Relaxed structures: MoSi2C3

In MoSi2C3, every Si atom was replaced by Ge or Hf. Each began in the structure of MoSi2C3, and the atoms and the lattice relaxed within its symmetry.

MoGe2C3 (P63mc), held on the lattice of MoSi2C3, relaxed in PBEsol (VASP):
{"group": "P6_3mc", "cell": {"a": 3.088, "c": 16.129}, "sites": [["C", "2a", 0, 0, 0.3703], ["C", "2b", "1/3", "2/3", 0.0497], ["C", "2b", "1/3", "2/3", 0.709], ["Ge", "2b", "1/3", "2/3", 0.1692], ["Ge", "2b", "1/3", "2/3", 0.8291], ["Mo", "2a", 0, 0, 0.4959]]}
